Crystal record: CrMn4Co10Ga5 (R-3m)

The starting structure is Materials Project mp-1222191.

VASP relaxed the atoms and the lattice in PBE, with PBE PAW potentials (Cr_pv, Mn_pv, Co, Ga_d), a 520 eV cutoff, Gaussian smearing of 0.1 eV and 7×7×7 k-points along the computed cell's own vectors. The spins are collinear and spin–orbit coupling is left out, so no moment has an orbital part. An atom's moment is the part within a sphere round it, so the atoms' moments needn't add up to the cell's. In a test, such moments on V to Ni lay typically 0.2 to 0.4 μB from measured ordered moments.

Computing times, on virtual CPUs of a shared server
Method | k-points | Work | Runs | Total CPU time
PBE (VASP) | 7×7×7 | 1 cell of 20 atoms, relaxed | 2 | 5.7 h
A total includes any relaxation, mostly from another method's geometry, and further runs for band edges, spin states, other properties or references, whose cells and meshes can differ.

The PBE formation energy is against the pure elements, each relaxed by the same method, and has no fitted corrections. In a test on known compounds, such values lay typically 0.05 eV per atom from measured enthalpies, and over 0.18 in one case of ten. It doesn't show whether the crystal is stable against other compounds.

The crystal is trigonal, R-3m (No. 166, hexagonal axes), with a = 4.043 Å, c = 49.519 Å. These and the sites are of the conventional cell, and the computed one has 20 atoms.

Element | Site | Position | Spin moment in PBE (μB)
Cr | 3a | 0, 0, 0 | 1.40
Mn | 6c | 0, 0, 0.4001 | 2.81
Mn | 6c | 0, 0, 0.2000 | 2.73
Co | 6c | 0, 0, 0.0496 | 0.75
Co | 6c | 0, 0, 0.1500 | 0.76
Co | 6c | 0, 0, 0.4500 | 0.77
Co | 6c | 0, 0, 0.3496 | 0.68
Co | 6c | 0, 0, 1/4 | 0.77
Ga | 6c | 0, 0, 0.2999 | −0.07
Ga | 3b | 0, 0, 1/2 | −0.08
Ga | 6c | 0, 0, 0.1000 | −0.08

Property | Method and value
Net spin moment of the 20-atom cell | PBE gives 19.41 μB
Formation energy | PBE gives −0.203 eV/atom
Volume | PBE gives 11.69 Å³ per atom

In PBE the state given has parallel spins, and no gap or one of under 0.1 eV. Its spins started with sizes of 3 μB on Cr, 4 μB on Mn and 2.5 μB on Co. The crystal was relaxed from a start with parallel spins. No other order was tried, so the true one is left open. The relaxation kept the symmetry of the atoms and their starting spins. Any distortions of under 0.02 Å were then averaged out.